Computed properties of NiPtGeO6 (Cm)

NiPtGeO6 was derived from Pd2GeO6 (C2/m) by replacing Pd by Ni, then replacing 50% of the Ni by Pt in an ordered pattern.

r2SCAN+rVV10: meta-GGA DFT (our DFT code), gave the structure
G0W0@HSE06: many-body GW (VASP), at the r2SCAN+rVV10 geometry
rVV10: plane-wave DFT (our DFT code), relaxed for itself

Computing times, on virtual CPUs of a shared AMD EPYC server
Method | k-points | One run
r2SCAN+rVV10 (our DFT code) | 9×5×9 | 2.4 min on 1 CPU
r2SCAN+rVV10 (VASP) | 9×5×9 | not given
rVV10 (our DFT code) | 9×5×9 | 80 s on 1 CPU
r2SCAN+rVV10 (VASP, second run) | 9×5×9 | not given
mBEEF (VASP) | 9×5×9 | not given
M06 (VASP) | 5×3×5 | not given
HSE06 (our DFT code) | 5×3×5 | 80 s on 1 CPU
G0W0@HSE06 (VASP) | 4×2×4 | not given
evGW0@r2SCAN (VASP) | 4×2×4 | not given
G0W0+BSE (VASP) | 9×5×9 | not given
PBEsol+DMFT (w2dynamics) | 12×6×12 | not given
One run is the wall time to compute the 9-atom cell from scratch, at fixed geometry with those k-points, plus any analysis of its bands, orbitals and charges, which differs between methods. The time of a method with +BSE in its name includes its semilocal bands and screening, but not the run whose gap it borrows. DMFT's k-points and times are for primitive cells, which can have fewer atoms, and one run covers its bands and all the iterations of its loop.

The G0W0@HSE06 k-mesh misses a band edge, which was reached by a step of 0.09 eV along the r2SCAN+rVV10 bands. The properties listed below are for a state with no moment on Ni. Spin-orbit coupling is left out of the properties listed below, though the crystal holds Pt.

The crystal is monoclinic (Cm). Its primitive cell in extended XYZ format, in Å:
9
Lattice="0 2.9157 0 -1.071 0 5.4916 5.9902 -1.4579 0.2805" pbc="T T T"
O 1.804 0 0.702
O 3.149 1.458 5.187
O 1.422 0 3.091
O 3.389 1.458 2.458
O -0.837 1.458 4.303
O -0.162 1.458 1.297
Ge 0.029 0 0.061
Pt 3.285 0 3.821
Ni 1.608 1.458 1.889

At 0 K, r2SCAN+rVV10 finds no imaginary vibration at the zone centre. Its r2SCAN+rVV10 energy of mixing from Ni2GeO6 and Pt2GeO6 in the C2/m structure is +12 meV/atom.

Method | Band gap (eV) | Formation energy (eV/atom) | Volume per atom (Å³) | Bulk modulus (GPa)
r2SCAN+rVV10 | 1.06 | −1.070 | 10.75 | n/a
G0W0@HSE06 | 2.77 | n/a | n/a | n/a
rVV10 | 0.71 | −1.008 | 11.29 | 80

In r2SCAN+rVV10 the gap is indirect; the valence edge is mainly O p and Pt d; the conduction edge is mainly Ni d and O p. The self-consistent evGW0@r2SCAN in the program VASP gives a band gap of 2.53 eV. Dynamical mean-field theory (PBEsol+DMFT in w2dynamics; U = 8.9 eV and J = 0.93 eV on Ni d; a static U of 8 eV on O p) describes the paramagnet at 600 K. Such results depend on U and J, and a gap is typically 0.6 eV off. The paramagnet is an insulator, whose states are 4% Ni d just below the gap and 41% just above. It has a gap of about 0.5 eV and no large unscreened d moment. Excitons were added by the Bethe-Salpeter equation (G0W0+BSE, in VASP), on r2SCAN bands moved rigidly to the gap of G0W0@HSE06. In tests, such excitons' binding energies lay 10 to 90% above those of published calculations. The ions are held still. In a polar crystal their screening weakens the real binding, at times severalfold if it is well under 1 eV. Too narrow a borrowed gap puts the excitons too low by as much, and an index too high. In G0W0+BSE, the lowest direct exciton's binding energy is 0.53 eV and the lowest bright exciton's energy is 2.38 eV. The binding energy counts from the smallest direct gap, and that exciton is bright.